Relaxed structures: Ga5AlP6

Biaxial strain was applied to Ga5AlP6 in the (001) plane. Positive strain is tensile. Indices refer to the conventional cell of the ordered crystal (Pm). On the cubic axes of the simpler crystal in which Al and Ga aren't told apart, (001) is of the type {111}. The atoms and the rest of the lattice relaxed, so that the only stress is the imposed one.

Ga5AlP6 (Pm), relaxed in PBEsol (VASP):
{"group": "Pm", "cell": {"a": 6.663, "b": 3.85, "c": 9.425, "beta": 90.02}, "sites": [["Al", "1a", 0.0004, 0, 0], ["Ga", "1a", 0.3335, 0, 0.6667], ["Ga", "1a", 0.6663, 0, 0.3333], ["Ga", "1b", 0.1669, 0.5, 0.334], ["Ga", "1b", 0.5, 0.5, 0.0001], ["Ga", "1b", 0.8331, 0.5, 0.666], ["P", "1a", 0.3335, 0, 0.4171], ["P", "1a", 0.6663, 0, 0.0834], ["P", "1a", 0.9999, 0, 0.7493], ["P", "1b", 0.1672, 0.5, 0.0838], ["P", "1b", 0.5, 0.5, 0.75], ["P", "1b", 0.833, 0.5, 0.4163]]}

Ga5AlP6 (Pm), -3% biaxial strain in the (001) plane, relaxed in PBEsol (VASP):
{"group": "Pm", "cell": {"a": 6.463, "b": 3.734, "c": 9.567, "beta": 90.02}, "sites": [["Al", "1a", 0.0005, 0, 0.9975], ["Ga", "1a", 0.3337, 0, 0.6644], ["Ga", "1a", 0.6662, 0, 0.331], ["Ga", "1b", 0.167, 0.5, 0.3321], ["Ga", "1b", 0.5, 0.5, 0.9979], ["Ga", "1b", 0.8329, 0.5, 0.6634], ["P", "1a", 0.3336, 0, 0.4195], ["P", "1a", 0.6665, 0, 0.0858], ["P", "1a", 0.9998, 0, 0.7511], ["P", "1b", 0.167, 0.5, 0.0867], ["P", "1b", 0.5, 0.5, 0.7523], ["P", "1b", 0.8329, 0.5, 0.4184]]}

Ga5AlP6 (Pm), -1.5% biaxial strain in the (001) plane, relaxed in PBEsol (VASP):
{"group": "Pm", "cell": {"a": 6.563, "b": 3.792, "c": 9.494, "beta": 90.02}, "sites": [["Al", "1a", 0.0004, 0, 0.9988], ["Ga", "1a", 0.3336, 0, 0.6656], ["Ga", "1a", 0.6662, 0, 0.3322], ["Ga", "1b", 0.1669, 0.5, 0.3331], ["Ga", "1b", 0.5, 0.5, 0.999], ["Ga", "1b", 0.833, 0.5, 0.6648], ["P", "1a", 0.3335, 0, 0.4182], ["P", "1a", 0.6663, 0, 0.0846], ["P", "1a", 0.9998, 0, 0.7501], ["P", "1b", 0.1671, 0.5, 0.0852], ["P", "1b", 0.5, 0.5, 0.7511], ["P", "1b", 0.8329, 0.5, 0.4173]]}

Ga5AlP6 (Pm), +1.5% biaxial strain in the (001) plane, relaxed in PBEsol (VASP):
{"group": "Pm", "cell": {"a": 6.763, "b": 3.907, "c": 9.36, "beta": 90.02}, "sites": [["Al", "1a", 0.0004, 0, 0.0012], ["Ga", "1a", 0.3334, 0, 0.6677], ["Ga", "1a", 0.6663, 0, 0.3343], ["Ga", "1b", 0.1669, 0.5, 0.3348], ["Ga", "1b", 0.5, 0.5, 0.001], ["Ga", "1b", 0.8332, 0.5, 0.6671], ["P", "1a", 0.3334, 0, 0.4161], ["P", "1a", 0.6663, 0, 0.0823], ["P", "1a", 0.9999, 0, 0.7485], ["P", "1b", 0.1672, 0.5, 0.0826], ["P", "1b", 0.5, 0.5, 0.7491], ["P", "1b", 0.833, 0.5, 0.4154]]}

Ga5AlP6 (Pm), +3% biaxial strain in the (001) plane, relaxed in PBEsol (VASP):
{"group": "Pm", "cell": {"a": 6.863, "b": 3.965, "c": 9.299, "beta": 90.02}, "sites": [["Al", "1a", 0.0004, 0, 0.0022], ["Ga", "1a", 0.3333, 0, 0.6687], ["Ga", "1a", 0.6663, 0, 0.3351], ["Ga", "1b", 0.1669, 0.5, 0.3356], ["Ga", "1b", 0.5, 0.5, 0.0019], ["Ga", "1b", 0.8333, 0.5, 0.6681], ["P", "1a", 0.3334, 0, 0.4152], ["P", "1a", 0.6663, 0, 0.0813], ["P", "1a", 0.9999, 0, 0.7478], ["P", "1b", 0.1672, 0.5, 0.0814], ["P", "1b", 0.5, 0.5, 0.7481], ["P", "1b", 0.833, 0.5, 0.4146]]}

Ga5AlP6 (Pm), +3% biaxial strain in the (001) plane, other dimensions held, relaxed in PBEsol (VASP):
{"group": "Pm", "cell": {"a": 6.863, "b": 3.965, "c": 9.425, "beta": 90.02}, "sites": [["Al", "1a", 0.0004, 0, 0.0015], ["Ga", "1a", 0.3334, 0, 0.6679], ["Ga", "1a", 0.6663, 0, 0.3345], ["Ga", "1b", 0.1669, 0.5, 0.3349], ["Ga", "1b", 0.5, 0.5, 0.0012], ["Ga", "1b", 0.8332, 0.5, 0.6674], ["P", "1a", 0.3334, 0, 0.4158], ["P", "1a", 0.6664, 0, 0.0821], ["P", "1a", 0.9999, 0, 0.7485], ["P", "1b", 0.1671, 0.5, 0.0822], ["P", "1b", 0.5, 0.5, 0.7488], ["P", "1b", 0.833, 0.5, 0.4152]]}
